In4B2As3Sb3 (P3m1)

In4B2As3Sb3 was built from Ga4B2As3Sb3 (P3m1; itself made from GaAs by substitution) by replacing Ga by In.

How was it computed?
Our DFT code relaxed the cell in r2SCAN, with our DFT code's soft PAW datasets, plane waves to 500 eV, Gaussian smearing of 0.1 eV. A copy was also relaxed with PBEsol (our DFT code).

Computing times, on virtual CPUs of a shared AMD EPYC server
Method | k-points | One run
r2SCAN (our DFT code) | 9×9×2 | 1.9 min on 1 CPU
PBEsol (our DFT code) | 9×9×2 | 76 s on 1 CPU
r2SCAN+SOC (our DFT code) | 9×9×2 | 2.1 min on 4 CPUs
TM (VASP) | 9×9×2 | not given
One run is the wall time to compute the 12-atom cell from scratch, at fixed geometry with those k-points, plus any analysis of its bands, orbitals and charges, which differs between methods.

A machine-learned potential finds that this structure, once disturbed, distorts and gains at least 165 meV per atom. The hardness isn't simulated, but is estimated as 0.151 times the shear modulus, by Teter's empirical rule. In tests on known covalent crystals, that was typically within 20% of the measured hardness, and at times 50% off. It leaves out the hardening of real samples by alloying, dopants and other defects.

Where are the atoms?
The crystal is trigonal (P3m1). Its primitive cell in fractional coordinates:
a, b, c = 4.198, 4.198, 21.024 Å; α, β, γ = 90°, 90°, 120°
B 0 0 0.0068
B 0 0 0.4954
In 0.3333 0.6667 0.1505
In 0.6667 0.3333 0.3446
In 0.3333 0.6667 0.6628
In 0.6667 0.3333 0.8555
As 0 0 0.1045
As 0.6667 0.3333 0.4691
As 0.6667 0.3333 0.9796
Sb 0.3333 0.6667 0.2837
Sb 0 0 0.6031
Sb 0.3333 0.6667 0.7945

What is known of its stability?
At 0 K, r2SCAN finds no imaginary vibration at the zone centre, though the machine-learned potential PET-OMat-S finds almost no stiffness against one strain. In r2SCAN it is unstable against its elements.

What does the calculation predict?
Property | Method and value
Formation energy (eV/atom) | r2SCAN gives 0.244, PBEsol gives 0.359
Volume per atom (Å³) | r2SCAN gives 26.74, PBEsol gives 26.08
Bulk modulus (GPa) | PBEsol gives 53
Vickers hardness estimate (GPa) | PBEsol gives 2.3

It has no band gap in r2SCAN.